Mg4Pt2Ag5Pd (Cm)

This crystal was derived from Mg2PtPd3 (Cmmm) by replacing 83.3% of the Pd by Ag in an ordered pattern.

Method
We optimised the atoms and lattice with plane-wave r2SCAN in our DFT code, keeping the symmetry. For comparison we relaxed it with PBEsol (our DFT code) and the machine-learned potential MACE-MPA-0.

Computing times, on virtual CPUs of a shared AMD EPYC server
Method | k-points | One run
r2SCAN (our DFT code) | 6×6×6 | 3.3 min on 1 CPU
r2SCAN (VASP) | 6×6×6 | not given
PBEsol (our DFT code) | 6×6×6 | 2.3 min on 1 CPU
SCAN+rVV10 (VASP) | 6×6×6 | not given
HSE06 (our DFT code) | 6×6×6 | 86 s on 12 CPUs
HISS (our DFT code) | 6×6×6 | 92 s on 12 CPUs
MACE-MPA-0 | n/a | under 1 s on 1 CPU
One run is the wall time to compute the 12-atom cell from scratch, at fixed geometry with those k-points, plus any analysis of its bands, orbitals and charges, which differs between methods.

The density of states is a broadened average over interpolated bands, and can be 20% or more from the value at the Fermi level itself.

Structure
The crystal is monoclinic (Cm). Its primitive cell in extended XYZ format, in Å:
12
Lattice="1.2311 -3.7434 4.1338 -1.2311 3.7434 4.1338 -5.2306 -3.8106 0" pbc="T T T"
Mg -2.43 1.269 4.193
Mg -1.199 -2.474 4.075
Mg -4.054 -1.346 4.128
Mg -2.823 -5.089 4.139
Ag -4.604 -5.649 2.067
Ag -5.835 -1.962 2.067
Ag -3.293 -3.164 6.201
Ag -1.932 -0.673 6.201
Ag -1.973 -0.624 2.067
Pd -3.232 -3.15 2.067
Pt 1.227 -3.745 4.133
Pt -0.004 -0.001 4.135

Properties
Property | Method and value
Formation energy (eV/atom) | r2SCAN gives −0.349, PBEsol gives −0.354, MACE-MPA-0 gives −0.359
Volume per atom (Å³) | r2SCAN gives 16.72, PBEsol gives 16.37, MACE-MPA-0 gives 17.24
Bulk modulus (GPa) | MACE-MPA-0 gives 85
Density of states within 0.4 eV of E_F (states/eV per atom) | r2SCAN gives 0.30, PBEsol gives 0.32

It has no band gap in r2SCAN. It has none in HSE06 or HISS either. Local-orbital PBEsol in the program CP2K has no result, as it failed a test of convergence. The force field EAM has no result, as it relaxes the crystal to another structure.

Stability
At 0 K, MACE-MPA-0 finds no imaginary vibration at the zone centre. Its r2SCAN energy of mixing from Mg2PtPd3 and Mg2PtAg3 in the Cmmm structure is −6 meV/atom.